Relaxed structures: Zn3SeTe2

One point defect at a time was put into Zn3SeTe2: Zn vacancy (site 1 of 3); Te-on-Se antisite; Te vacancy (site 2 of 2). The perfect cell has 24 atoms. Its lattice was held, and the atoms relaxed.

A neutral Zn vacancy (site 1 of 3) in Zn3SeTe2 (Cmc21), 24-atom cell, spin-polarized, relaxed in PBE (Quantum ESPRESSO):
23
Lattice="-4.262 0 6.9919 -4.262 0 -6.9919 -2.131 -11.0412 0" pbc="T T T"
Te -4.261 -2.375 -4.384
Te -6.54 -6.107 -4.319
Zn -6.379 -8.672 -3.588
Zn -4.259 -4.935 -3.558
Zn -6.45 -1.123 -3.415
Te -8.526 -4.889 -1.048
Te -6.387 -8.676 -0.871
Te -4.265 -4.848 -0.889
Se -6.399 -1.211 -0.876
Se -2.133 -1.212 -0.879
Zn -8.531 -2.38 -0.093
Zn -6.446 -6.137 0.023
Zn -2.088 -6.134 0.027
Zn -4.268 -2.29 0.016
Zn -4.262 -9.962 0.117
Zn -8.531 -9.949 0.097
Se -8.515 -9.824 2.62
Se -4.26 -9.838 2.634
Te -6.24 -6.096 2.669
Te -4.263 -2.507 2.675
Zn -6.39 -8.661 3.401
Zn -6.328 -1.114 3.569
Te -6.401 -8.668 6.119

A neutral Te-on-Se antisite in Zn3SeTe2 (Cmc21), 24-atom cell, relaxed in PBE (Quantum ESPRESSO):
24
Lattice="-4.262 0 6.9919 -4.262 0 -6.9919 -2.131 -11.0412 0" pbc="T T T"
Te -6.391 -6.202 -4.386
Te -4.263 -2.379 -4.375
Zn -6.375 -8.73 -3.543
Zn -4.259 -4.897 -3.525
Zn -6.393 -1.107 -3.412
Te -6.395 -8.682 -0.871
Te -8.504 -4.859 -0.897
Te -4.282 -4.878 -0.888
Se -6.394 -1.194 -0.886
Te -2.129 -1.186 -0.873
Zn -6.406 -6.183 -0.034
Zn -2.12 -6.129 -0.032
Zn -8.43 -2.359 -0.039
Zn -4.354 -2.367 -0.045
Zn -8.53 -9.935 0.084
Zn -4.257 -9.823 0.197
Se -8.524 -9.817 2.588
Te -6.395 -6.209 2.608
Te -4.26 -2.379 2.611
Se -4.263 -9.82 2.688
Zn -6.412 -8.732 3.459
Zn -4.265 -4.898 3.458
Zn -6.392 -1.081 3.478
Te -6.391 -8.649 6.13

A neutral Te vacancy (site 2 of 2) in Zn3SeTe2 (Cmc21), 24-atom cell, relaxed in PBE (Quantum ESPRESSO):
23
Lattice="-4.262 0 6.9919 -4.262 0 -6.9919 -2.131 -11.0412 0" pbc="T T T"
Te -6.368 -6.315 -4.393
Te -4.582 -2.248 -4.17
Zn -6.379 -8.897 -3.56
Zn -4.409 -4.768 -3.49
Te -6.38 -8.669 -0.884
Se -2.04 -1.111 -0.916
Te -8.532 -4.751 -0.842
Te -4.262 -4.814 -0.829
Zn -4.248 -2.167 -0.818
Se -6.478 -1.17 -0.811
Zn -2.112 -6.161 -0.057
Zn -6.419 -6.144 -0.055
Zn -8.492 -9.921 0.144
Zn -4.251 -9.885 0.152
Zn -8.59 -2.218 0.191
Se -8.482 -9.935 2.636
Se -4.299 -9.85 2.633
Te -6.534 -6.134 2.6
Zn -6.419 -8.709 3.388
Zn -2.747 -1.225 3.52
Zn -4.288 -5.411 3.641
Zn -5.179 -0.969 3.684
Te -6.37 -8.671 6.1
